Relaxed structures: SnSi4C5

In SnSi4C5, one Si atom in 28 (site 4 of 4) was replaced by Ge or Sb. All runs used one cell of 70 atoms, in which the atoms and the lattice relaxed.

Ge substituting for Si (site 4 of 4) in SnSi4C5 (R3m), 1 in 28, relaxed in PBE:
{"group": "R3", "cell": {"a": 8.461, "c": 39.491}, "sites": [["C", "3a", 0, 0, 0.0159], ["C", "3a", 0, 0, 0.1445], ["C", "3a", 0, 0, 0.2691], ["C", "3a", 0, 0, 0.5401], ["C", "3a", 0, 0, 0.7456], ["C", "9b", 0.0458, 0.8085, 0.4123], ["C", "9b", 0.047, 0.8093, 0.6821], ["C", "9b", 0.0475, 0.8099, 0.9359], ["C", "9b", 0.0475, 0.8094, 0.8093], ["C", "9b", 0.0477, 0.8088, 0.207], ["C", "9b", 0.1356, 0.4193, 0.7451], ["C", "9b", 0.1427, 0.4288, 0.2692], ["C", "9b", 0.1427, 0.4285, 0.1427], ["C", "9b", 0.1427, 0.4287, 0.5401], ["C", "9b", 0.143, 0.4291, 0.0154], ["Ge", "3a", 0, 0, 0.0945], ["Si", "3a", 0, 0, 0.2222], ["Si", "3a", 0, 0, 0.4918], ["Si", "3a", 0, 0, 0.6972], ["Si", "9b", 0.0464, 0.8099, 0.7612], ["Si", "9b", 0.0471, 0.8093, 0.3639], ["Si", "9b", 0.0473, 0.8096, 0.889], ["Si", "9b", 0.0478, 0.8089, 0.1588], ["Si", "9b", 0.1415, 0.4268, 0.6971], ["Si", "9b", 0.1425, 0.4304, 0.0945], ["Si", "9b", 0.1428, 0.4287, 0.4918], ["Si", "9b", 0.1429, 0.4288, 0.2223], ["Sn", "3a", 0, 0, 0.9597], ["Sn", "9b", 0.0473, 0.8094, 0.626], ["Sn", "9b", 0.1429, 0.4287, 0.9593]]}

Sb substituting for Si (site 4 of 4) in SnSi4C5 (R3m), 1 in 28, relaxed in PBE:
{"group": "R3", "cell": {"a": 8.484, "c": 39.62}, "sites": [["C", "3a", 0, 0, 0.1116], ["C", "3a", 0, 0, 0.3171], ["C", "3a", 0, 0, 0.5882], ["C", "3a", 0, 0, 0.71], ["C", "3a", 0, 0, 0.8405], ["C", "9b", 0.0467, 0.2367, 0.5087], ["C", "9b", 0.0468, 0.2376, 0.2547], ["C", "9b", 0.0471, 0.2378, 0.9837], ["C", "9b", 0.0472, 0.2381, 0.3811], ["C", "9b", 0.053, 0.2614, 0.7797], ["C", "9b", 0.1404, 0.71, 0.1117], ["C", "9b", 0.1413, 0.7146, 0.3165], ["C", "9b", 0.1425, 0.7126, 0.8419], ["C", "9b", 0.1426, 0.714, 0.7144], ["C", "9b", 0.1436, 0.7141, 0.5878], ["Sb", "3a", 0, 0, 0.763], ["Si", "3a", 0, 0, 0.1602], ["Si", "3a", 0, 0, 0.3651], ["Si", "3a", 0, 0, 0.6348], ["Si", "9b", 0.042, 0.2315, 0.4292], ["Si", "9b", 0.0469, 0.2374, 0.3013], ["Si", "9b", 0.0472, 0.2377, 0.0317], ["Si", "9b", 0.049, 0.2438, 0.8278], ["Si", "9b", 0.1393, 0.7153, 0.3642], ["Si", "9b", 0.1426, 0.7134, 0.1603], ["Si", "9b", 0.1433, 0.7135, 0.6345], ["Si", "9b", 0.1433, 0.7089, 0.7625], ["Sn", "3a", 0, 0, 0.8972], ["Sn", "9b", 0.0474, 0.2377, 0.5647], ["Sn", "9b", 0.1424, 0.7135, 0.8979]]}
